Crystal record: BaSbAs (Amm2)

The starting structure is a calculated one from the Alexandria database (agm002066242).

How was it computed?
The geometry is from r2SCAN (our DFT code, 500 eV cutoff) under symmetry constraints. Values from the hybrid HSE06 (our DFT code) and PBEsol (our DFT code) follow a separate relaxation.

Computing times, on virtual CPUs of a shared AMD EPYC server
Method | k-points | One run
r2SCAN (our DFT code) | 8×8×8 | 2.6 min on 1 CPU
r2SCAN (VASP) | 8×8×8 | not given
PBEsol (our DFT code) | 8×8×8 | 1.7 min on 1 CPU
r2SCAN+SOC (our DFT code) | 8×8×8 | 2.1 min on 4 CPUs
rMS-RPBEl (VASP) | 8×8×8 | not given
HSE06 (our DFT code) | 7×7×7 | 69 s on 8 CPUs
HSEsol (our DFT code) | 7×7×7 | 59 s on 8 CPUs
One run is the wall time to compute the 6-atom cell from scratch, at fixed geometry with those k-points, plus any analysis of its bands, orbitals and charges, which differs between methods.

HSE06 tends to make a metal's bands too wide and its moments too large, so a GGA is often nearer to measurement. The density of states is a broadened average over interpolated bands, and can be 20% or more from the value at the Fermi level itself.

Where are the atoms?
The crystal is orthorhombic (Amm2). Its primitive cell in POSCAR format:
BaSbAs
1.0
0 0 4.4288
4.5012 0 0
0 9.8595 2.2144
As Sb Ba
2 2 2
Direct
0.2835 0.5 0.4366
0.72 0.5 0.5634
0.4946 0 0
0.0712 0.5 0
0.8524 0 0.296
0.1484 0 0.704

What does the calculation predict?
Formation energy (eV/atom): r2SCAN gives −0.943, HSE06 gives −0.875, PBEsol gives −0.806
Volume per atom (Å³): r2SCAN gives 32.76, HSE06 gives 32.61, PBEsol gives 31.14
Bulk modulus (GPa): HSE06 gives 35, PBEsol gives 32
Density of states at E_F (states/eV per atom): r2SCAN gives 0.27, HSE06 gives 0.24, PBEsol gives 0.30
Shear modulus (GPa): HSE06 gives 21
Debye temperature from elasticity (K): HSE06 gives 201

It has no band gap in r2SCAN, and the states at the Fermi level are mainly Sb p and As p. It has none in HSE06 or HSEsol either. With 10×10×10 k-points in place of 8×8×8, r2SCAN gives a density of states at E_F of 0.32 states/eV per atom. Local-orbital vdW-DF in the program SIESTA disagrees on the volume per atom, giving 35.41 Å³.

What is known of its stability?
At 0 K, PBEsol finds no imaginary vibration at the zone centre.